Ca3MgC (Pm-3m)

Ca3MgC was built from Ca3MgN (Pm-3m) by replacing N by C.

We optimised the atoms and lattice with plane-wave r2SCAN in our DFT code, keeping the symmetry. For comparison we relaxed it with the hybrid HSE06 (our DFT code), PBEsol (our DFT code) and the machine-learned potential PET-MAD-S 1.6.

Computing times, on virtual CPUs of a shared AMD EPYC server
Method | k-points | One run
r2SCAN (our DFT code) | 8×8×8 | 29 s on 1 CPU
r2SCAN (VASP) | 8×8×8 | not given
PBEsol (our DFT code) | 8×8×8 | 16 s on 1 CPU
TASK (VASP) | 8×8×8 | not given
LAK (VASP) | 8×8×8 | not given
HSE06 (our DFT code) | 8×8×8 | 32 s on 6 CPUs
PET-MAD-S 1.6 | n/a | under 1 s on 1 CPU
One run is the wall time to compute the 5-atom cell from scratch, at fixed geometry with those k-points, plus any analysis of its bands, orbitals and charges, which differs between methods.

The formation energy's elemental references include diamond-cubic C. HSE06 tends to make a metal's bands too wide and its moments too large, so a GGA is often nearer to measurement. The density of states is a broadened average over interpolated bands, and can be 20% or more from the value at the Fermi level itself.

Property | r2SCAN | HSE06 | PBEsol | PET-MAD-S 1.6
Formation energy (eV/atom) | 0.110 | 0.215 | 0.150 | 0.117
Volume per atom (Å³) | 27.56 | 27.73 | 26.64 | 27.50
Bulk modulus (GPa) | n/a | 38 | 39 | 32
Density of states within 0.4 eV of E_F (states/eV per atom) | 0.90 | 0.69 | 0.97 | n/a
Shear modulus (GPa) | n/a | 17 | 19 | 21
Debye temperature from elasticity (K) | n/a | 333 | 351 | 364

It has no band gap in r2SCAN. It has none in HSE06 either.

At 0 K, PBEsol finds no imaginary vibration at the zone centre. In r2SCAN it is unstable against its elements.

The crystal is cubic (Pm-3m). Its primitive cell in POSCAR format:
Ca3MgC
1.0
5.1654 0 0
0 5.1654 0
0 0 5.1654
C Mg Ca
1 1 3
Direct
0.5 0.5 0.5
0 0 0
0 0.5 0.5
0.5 0 0.5
0.5 0.5 0